Computed properties of CsLiO2Cl (Cm)

CsLiO2Cl was built from CsRbO2Cl (Cm) by replacing Rb by Li.

Method
Our DFT code relaxed the cell in r2SCAN, with our DFT code's soft PAW datasets, plane waves to 500 eV, Gaussian smearing of 0.1 eV. A copy was also relaxed with the hybrid HSE06 (our DFT code) and PBEsol (our DFT code).

Computing times, on virtual CPUs of a shared AMD EPYC server
Method | k-points | One run
r2SCAN (our DFT code) | 11×11×6 | 1.9 min on 1 CPU
PBEsol (our DFT code) | 11×11×6 | 64 s on 1 CPU
LAK (VASP) | 11×11×6 | not given
HSE06 (our DFT code) | 9×9×5 | 88 s on 4 CPUs
HSEsol+SOC (our DFT code) | 9×9×5 | 3.2 min on 16 CPUs
One run is the wall time to compute the 5-atom cell from scratch, at fixed geometry with those k-points, plus any analysis of its bands, orbitals and charges, which differs between methods.

An atom moved by 0.9 Å as the cell relaxed, so its bonds may not be those that it was built with. The cell's proportions changed by 54% as it relaxed. HSE06 tends to make a metal's bands too wide and its moments too large, so a GGA is often nearer to measurement. The density of states is a broadened average over interpolated bands, and can be 20% or more from the value at the Fermi level itself.

Structure
The crystal is monoclinic (Cm). Its primitive cell in extended XYZ format, in Å:
5
Lattice="4.3847 -1.8905 -0.359 4.3847 1.8905 -0.359 -3.2596 0 7.3781" pbc="T T T"
O 3.263 -1.226 4.943
O 3.263 1.226 4.943
Cl 6.328 0 1.747
Li 2.686 0 3.461
Cs 5.495 0 6.654

Stability
At 0 K, r2SCAN finds no imaginary vibration at the zone centre.

Properties
Property | Method and value
Formation energy (eV/atom) | r2SCAN gives −1.270, HSE06 gives −1.085, PBEsol gives −1.220
Volume per atom (Å³) | r2SCAN gives 23.58, HSE06 gives 24.26, PBEsol gives 23.24
Bulk modulus (GPa) | HSE06 gives 16, PBEsol gives 17
Density of states at E_F (states/eV per atom) | r2SCAN gives 0.86, HSE06 gives 0.21, PBEsol gives 0.84
Shear modulus (GPa) | HSE06 gives 5, PBEsol gives 5
Debye temperature from elasticity (K) | HSE06 gives 157, PBEsol gives 158

It has no band gap in r2SCAN, and the states at the Fermi level are mainly O p. It has none in HSE06 or HSEsol+SOC either. The hybrid HSE06 in the program VASP has no result, as it failed a test of convergence.